Computed properties of Cs3NaAu4 (Pm-3m)

Cs3NaAu4 was modelled from Cs3RbAu4 (Pm-3m) by replacing Rb by Na.

How was it computed?
We optimised the atoms and lattice with plane-wave HSE06 in VASP, keeping the symmetry. For comparison we relaxed it with r2SCAN (VASP) and the machine-learned potential PET-MAD-S 1.6.

Computing times, on virtual CPUs of a shared Intel Xeon server
Method | k-points | One run
HSE06 (VASP) | 3×3×3 | 5.3 min on 6 CPUs
r2SCAN (VASP) | 4×4×4 | 2.9 min on 1 CPU
mBJ (VASP) | 4×4×4 | 3.7 min on 1 CPU
r2SCAN-L (VASP) | 4×4×4 | 85 s on 4 CPUs
B3PW91 (VASP) | 2×2×2 | 2.3 min on 4 CPUs
PET-MAD-S 1.6 | n/a | under 1 s on 1 CPU
One run is the wall time to compute the 8-atom cell from scratch, at fixed geometry with those k-points, plus any analysis of its bands, orbitals and charges, which differs between methods. Semilocal runs correct the energies, forces and stresses of HSE06 (VASP) and B3PW91 (VASP) for a coarse k-mesh, and a single run's time leaves them out.

A machine-learned potential finds that this structure, once disturbed, distorts and gains at least 26 meV per atom.

Where are the atoms?
The crystal is cubic (Pm-3m). Its primitive cell in POSCAR format:
Cs3NaAu4
1.0
7.2118 0 0
0 7.2118 0
0 0 7.2118
Na Cs Au
1 3 4
Direct
0 0 0
0 0.5 0.5
0.5 0 0.5
0.5 0.5 0
0.5 0.5 0.5
0.5 0 0
0 0.5 0
0 0 0.5

What is known of its stability?
At 0 K, PBEsol in the program VASP finds it unstable, with imaginary vibration at the zone centre (down to 59i cm⁻¹).

What does the calculation predict?
Property | HSE06 | r2SCAN | PET-MAD-S 1.6
Band gap (eV) | 1.38 | 1.07 | n/a
Formation energy (eV/atom) | −0.138 | −0.190 | −0.153
Volume per atom (Å³) | 46.89 | 43.80 | 41.86
Bulk modulus (GPa) | n/a | n/a | 13
Harmonic-mean electron mass (m_e) | n/a | 0.334 | n/a
Harmonic-mean hole mass (m_e) | n/a | 0.48 | n/a

In HSE06 the gap is direct. Local-orbital PBEsol+D3 in the program SIESTA disagrees on the formation energy, giving 0.284 eV/atom. The hybrid B3PW91 in the program VASP disagrees on the band gap, giving 1.97 eV.